Relaxed structures: Ti3VAl2C2

Biaxial strain was applied to Ti3VAl2C2 in the (0001) plane. Positive strain is tensile. The atoms and the rest of the lattice relaxed, so that the only stress is the imposed one.

Ti3VAl2C2 (P3m1), relaxed in PBEsol (VASP):
{"group": "P3m1", "cell": {"a": 2.991, "c": 13.512}, "sites": [["Al", "1b", "1/3", "2/3", 0.7487], ["Al", "1c", "2/3", "1/3", 0.2562], ["C", "1a", 0, 0, 0.0023], ["C", "1a", 0, 0, 0.4932], ["Ti", "1b", "1/3", "2/3", 0.0883], ["Ti", "1c", "2/3", "1/3", 0.58], ["Ti", "1c", "2/3", "1/3", 0.9172], ["V", "1b", "1/3", "2/3", 0.4141]]}

Ti3VAl2C2 (P3m1), -1% biaxial strain in the (0001) plane, relaxed in r2SCAN (VASP):
{"group": "P3m1", "cell": {"a": 2.978, "c": 13.659}, "sites": [["Al", "1b", "1/3", "2/3", 0.7488], ["Al", "1c", "2/3", "1/3", 0.2564], ["C", "1a", 0, 0, 0.0024], ["C", "1a", 0, 0, 0.4928], ["Ti", "1b", "1/3", "2/3", 0.0889], ["Ti", "1c", "2/3", "1/3", 0.5809], ["Ti", "1c", "2/3", "1/3", 0.9167], ["V", "1b", "1/3", "2/3", 0.4132]]}

Ti3VAl2C2 (P3m1), -1% biaxial strain in the (0001) plane, relaxed in PBEsol (VASP):
{"group": "P3m1", "cell": {"a": 2.961, "c": 13.591}, "sites": [["Al", "1b", "1/3", "2/3", 0.7488], ["Al", "1c", "2/3", "1/3", 0.2561], ["C", "1a", 0, 0, 0.0024], ["C", "1a", 0, 0, 0.4931], ["Ti", "1b", "1/3", "2/3", 0.0885], ["Ti", "1c", "2/3", "1/3", 0.5804], ["Ti", "1c", "2/3", "1/3", 0.9171], ["V", "1b", "1/3", "2/3", 0.4136]]}

Ti3VAl2C2 (P3m1), +1% biaxial strain in the (0001) plane, relaxed in r2SCAN (VASP):
{"group": "P3m1", "cell": {"a": 3.038, "c": 13.507}, "sites": [["Al", "1b", "1/3", "2/3", 0.7484], ["Al", "1c", "2/3", "1/3", 0.2565], ["C", "1a", 0, 0, 0.0022], ["C", "1a", 0, 0, 0.4931], ["Ti", "1b", "1/3", "2/3", 0.0886], ["Ti", "1c", "2/3", "1/3", 0.58], ["Ti", "1c", "2/3", "1/3", 0.9169], ["V", "1b", "1/3", "2/3", 0.4143]]}

Ti3VAl2C2 (P3m1), +1% biaxial strain in the (0001) plane, relaxed in PBEsol (VASP):
{"group": "P3m1", "cell": {"a": 3.021, "c": 13.431}, "sites": [["Al", "1b", "1/3", "2/3", 0.7484], ["Al", "1c", "2/3", "1/3", 0.2563], ["C", "1a", 0, 0, 0.0023], ["C", "1a", 0, 0, 0.4934], ["Ti", "1b", "1/3", "2/3", 0.0881], ["Ti", "1c", "2/3", "1/3", 0.5795], ["Ti", "1c", "2/3", "1/3", 0.9173], ["V", "1b", "1/3", "2/3", 0.4148]]}

Ti3VAl2C2 (P3m1), +2% biaxial strain in the (0001) plane, relaxed in r2SCAN (VASP):
{"group": "P3m1", "cell": {"a": 3.068, "c": 13.434}, "sites": [["Al", "1b", "1/3", "2/3", 0.7483], ["Al", "1c", "2/3", "1/3", 0.2565], ["C", "1a", 0, 0, 0.0022], ["C", "1a", 0, 0, 0.4932], ["Ti", "1b", "1/3", "2/3", 0.0884], ["Ti", "1c", "2/3", "1/3", 0.5795], ["Ti", "1c", "2/3", "1/3", 0.9171], ["V", "1b", "1/3", "2/3", 0.4148]]}

Ti3VAl2C2 (P3m1), +2% biaxial strain in the (0001) plane, relaxed in PBEsol (VASP):
{"group": "P3m1", "cell": {"a": 3.051, "c": 13.354}, "sites": [["Al", "1b", "1/3", "2/3", 0.7482], ["Al", "1c", "2/3", "1/3", 0.2564], ["C", "1a", 0, 0, 0.0022], ["C", "1a", 0, 0, 0.4935], ["Ti", "1b", "1/3", "2/3", 0.0879], ["Ti", "1c", "2/3", "1/3", 0.5788], ["Ti", "1c", "2/3", "1/3", 0.9175], ["V", "1b", "1/3", "2/3", 0.4155]]}

Ti3VAl2C2 (P3m1), +2% biaxial strain in the (0001) plane, other dimensions held, relaxed in r2SCAN (VASP):
{"group": "P3m1", "cell": {"a": 3.068, "c": 13.585}, "sites": [["Al", "1b", "1/3", "2/3", 0.7483], ["Al", "1c", "2/3", "1/3", 0.2567], ["C", "1a", 0, 0, 0.0022], ["C", "1a", 0, 0, 0.4931], ["Ti", "1b", "1/3", "2/3", 0.0878], ["Ti", "1c", "2/3", "1/3", 0.579], ["Ti", "1c", "2/3", "1/3", 0.9177], ["V", "1b", "1/3", "2/3", 0.4152]]}

Ti3VAl2C2 (P3m1), +2% biaxial strain in the (0001) plane, other dimensions held, relaxed in PBEsol (VASP):
{"group": "P3m1", "cell": {"a": 3.051, "c": 13.512}, "sites": [["Al", "1b", "1/3", "2/3", 0.7483], ["Al", "1c", "2/3", "1/3", 0.2565], ["C", "1a", 0, 0, 0.0023], ["C", "1a", 0, 0, 0.4934], ["Ti", "1b", "1/3", "2/3", 0.0873], ["Ti", "1c", "2/3", "1/3", 0.5783], ["Ti", "1c", "2/3", "1/3", 0.9181], ["V", "1b", "1/3", "2/3", 0.4159]]}
